Relaxed structures: CoNi3Si8

Biaxial strain was applied to CoNi3Si8 in the (001) plane. Positive strain is tensile. The atoms and the rest of the lattice relaxed, so that the only stress is the imposed one.

CoNi3Si8 (P4/mmm), -1% biaxial strain in the (001) plane, relaxed in PBE (VASP):
{"group": "P4/mmm", "cell": {"a": 3.796, "c": 10.924}, "sites": [["Co", "1b", 0, 0, 0.5], ["Ni", "1a", 0, 0, 0], ["Ni", "2h", 0.5, 0.5, 0.2489], ["Si", "4i", 0, 0.5, 0.1261], ["Si", "4i", 0, 0.5, 0.3784]]}

CoNi3Si8 (P4/mmm), +1% biaxial strain in the (001) plane, relaxed in PBE (VASP):
{"group": "P4/mmm", "cell": {"a": 3.872, "c": 10.65}, "sites": [["Co", "1b", 0, 0, 0.5], ["Ni", "1a", 0, 0, 0], ["Ni", "2h", 0.5, 0.5, 0.2483], ["Si", "4i", 0, 0.5, 0.1257], ["Si", "4i", 0, 0.5, 0.3777]]}

CoNi3Si8 (P4/mmm), +2% biaxial strain in the (001) plane, relaxed in PBE (VASP):
{"group": "P4/mmm", "cell": {"a": 3.911, "c": 10.532}, "sites": [["Co", "1b", 0, 0, 0.5], ["Ni", "1a", 0, 0, 0], ["Ni", "2h", 0.5, 0.5, 0.248], ["Si", "4i", 0, 0.5, 0.1257], ["Si", "4i", 0, 0.5, 0.3775]]}

CoNi3Si8 (P4/mmm), +2% biaxial strain in the (001) plane, other dimensions held, relaxed in PBE (VASP):
{"group": "P4/mmm", "cell": {"a": 3.911, "c": 10.777}, "sites": [["Co", "1b", 0, 0, 0.5], ["Ni", "1a", 0, 0, 0], ["Ni", "2h", 0.5, 0.5, 0.2486], ["Si", "4i", 0, 0.5, 0.1259], ["Si", "4i", 0, 0.5, 0.378]]}
